Ta3Nb3Sb2 (Pmm2)

The starting structure is that of Nb3Sb (Pm-3n), with half of the Nb replaced by Ta in one ordered arrangement.

We optimised the atoms and lattice with plane-wave PBE, keeping the symmetry. For comparison we relaxed it with the machine-learned potential PET-OMat-S.

Computing times, on virtual CPUs of a shared Intel Xeon (Granite Rapids) server
Method | k-points | One run
PBE | 7×7×7 | 2.6 min on 1 CPU
r2SCAN | 7×7×7 | 2.7 min on 1 CPU
PET-OMat-S | n/a | under 1 s on 1 CPU
One run is the wall time to compute the 8-atom cell from scratch, at fixed geometry with those k-points, plus any analysis of its bands, orbitals and charges, which differs between methods.

The density of states is a broadened average over interpolated bands, and can be 20% or more from the value at the Fermi level itself. The orbitals' densities at the program's own Fermi level add up to more than the PBE density of states. Two such values in three are over 10% too low, and some by half.

data_Ta3Nb3Sb2
_symmetry_space_group_name_H-M 'Pmm2'
_symmetry_Int_Tables_number 25
_cell_length_a 5.281
_cell_length_b 5.31
_cell_length_c 5.297
_cell_angle_alpha 90
_cell_angle_beta 90
_cell_angle_gamma 90
loop_
_atom_site_label
_atom_site_fract_x
_atom_site_fract_y
_atom_site_fract_z
Nb1 0.2503 0 0.4986
Nb2 0 0.5 0.7504
Sb1 0 0 0.9988
Sb2 0.5 0.5 0.5015
Ta1 0 0.5 0.249
Ta2 0.5 0.2504 0.0015

At 0 K, PET-OMat-S finds no imaginary vibration in a supercell of 64 atoms.

Formation energy (eV/atom): PBE gives −0.191, PET-OMat-S gives −0.172
Volume per atom (Å³): PBE gives 18.57, PET-OMat-S gives 18.79
Bulk modulus (GPa): PET-OMat-S gives 167
Density of states at E_F (states/eV per atom): PBE gives 0.42

It has no band gap in PBE, and the states at the Fermi level are mainly Nb d and Ta d.